Relaxed structures: AlInO3

One point defect at a time was put into AlInO3: O vacancy; In vacancy; Al-on-In antisite. The perfect cell has 40 atoms. Its lattice was held, and the atoms relaxed.

A neutral O vacancy in AlInO3 (R3c), 40-atom cell, relaxed in r2SCAN (VASP):
39
Lattice="-5.1448 2.9704 -4.4399 0 5.9407 4.4399 5.1448 2.9704 -4.4399" pbc="T T T"
Al -0.012 5.95 -6.851
O -0.992 4.757 -5.681
O 1.568 5.661 -5.703
O -0.517 7.383 -5.689
Al 2.661 4.498 -4.76
Al -2.552 4.497 -4.69
Al -0.012 8.845 -4.675
In 0.167 5.635 -3.735
O -1.579 3.267 -3.405
O 3.475 3.32 -3.426
O -4.091 4.198 -3.446
O -2.031 5.895 -3.445
O 3.091 5.897 -3.438
O 0.965 7.714 -3.423
O -1.527 8.647 -3.449
O 0.494 10.371 -3.449
Al -2.541 7.416 -2.482
Al 2.55 7.446 -2.466
Al -0.071 2.918 -2.361
In -0.017 8.909 -1.764
In -2.598 4.483 -1.747
In 2.599 4.49 -1.709
O -0.922 1.757 -1.184
O 1.496 2.773 -1.229
O -3.572 6.262 -1.216
O 1.582 6.263 -1.181
O -1.071 7.167 -1.2
O 4.062 7.157 -1.219
O -3.085 8.893 -1.207
O 2.005 8.907 -1.16
O -0.572 4.387 -1.143
Al -0.02 5.961 -0.22
In -2.611 7.449 0.479
In 2.576 7.433 0.499
In 0.015 2.988 0.57
O 0.985 4.789 1.025
O -1.524 5.718 1.044
O 0.536 7.432 1.03
In 0.03 5.893 2.727

A neutral In vacancy in AlInO3 (R3c), 40-atom cell, spin-polarized, relaxed in r2SCAN (VASP):
{"group": "R3", "cell": {"a": 10.29, "c": 13.32}, "sites": [["Al", "3a", 0, 0, 0.1471], ["Al", "3a", 0, 0, 0.6635], ["Al", "9b", 0.1651, 0.3349, 0.9846], ["Al", "9b", 0.1659, 0.3384, 0.4805], ["In", "3a", 0, 0, 0.3703], ["In", "9b", 0.0011, 0.4981, 0.3744], ["In", "9b", 0.1671, 0.3355, 0.2059], ["O", "9b", 0.0335, 0.6726, 0.0763], ["O", "9b", 0.0343, 0.366, 0.5749], ["O", "9b", 0.0355, 0.173, 0.0764], ["O", "9b", 0.0378, 0.8619, 0.5757], ["O", "9b", 0.1239, 0.674, 0.5766], ["O", "9b", 0.1389, 0.4662, 0.0771], ["O", "9b", 0.161, 0.1332, 0.2436], ["O", "9b", 0.1689, 0.0341, 0.7368]]}

A neutral Al-on-In antisite in AlInO3 (R3c), 40-atom cell, relaxed in r2SCAN (VASP):
{"group": "R3", "cell": {"a": 10.29, "c": 13.32}, "sites": [["Al", "3a", 0, 0, 0.1492], ["Al", "3a", 0, 0, 0.6484], ["Al", "3a", 0, 0, 0.8517], ["Al", "9b", 0.0069, 0.503, 0.6473], ["Al", "9b", 0.1695, 0.3395, 0.4833], ["In", "3a", 0, 0, 0.3702], ["In", "9b", 0.0006, 0.5001, 0.8694], ["In", "9b", 0.1668, 0.3358, 0.7034], ["O", "9b", 0.0309, 0.6708, 0.0762], ["O", "9b", 0.0336, 0.3593, 0.5786], ["O", "9b", 0.0337, 0.8589, 0.5783], ["O", "9b", 0.035, 0.1733, 0.0796], ["O", "9b", 0.1357, 0.4662, 0.0775], ["O", "9b", 0.1524, 0.0223, 0.7487], ["O", "9b", 0.1589, 0.6699, 0.574], ["O", "9b", 0.1652, 0.1337, 0.2439]]}

A neutral Al-on-In antisite in AlInO3 (R3c), 40-atom cell, relaxed in PBEsol (VASP):
{"group": "R3", "cell": {"a": 10.301, "c": 13.337}, "sites": [["Al", "3a", 0, 0, 0.1495], ["Al", "3a", 0, 0, 0.6483], ["Al", "3a", 0, 0, 0.8524], ["Al", "9b", 0.0066, 0.5031, 0.6475], ["Al", "9b", 0.1695, 0.3393, 0.4834], ["In", "3a", 0, 0, 0.3702], ["In", "9b", 0.0006, 0.5, 0.8693], ["In", "9b", 0.1668, 0.3357, 0.7033], ["O", "9b", 0.031, 0.6712, 0.0761], ["O", "9b", 0.0334, 0.3589, 0.5786], ["O", "9b", 0.0336, 0.8585, 0.5782], ["O", "9b", 0.0347, 0.1735, 0.0795], ["O", "9b", 0.1363, 0.4663, 0.0774], ["O", "9b", 0.1522, 0.0219, 0.7486], ["O", "9b", 0.159, 0.6702, 0.5741], ["O", "9b", 0.1647, 0.1339, 0.2439]]}
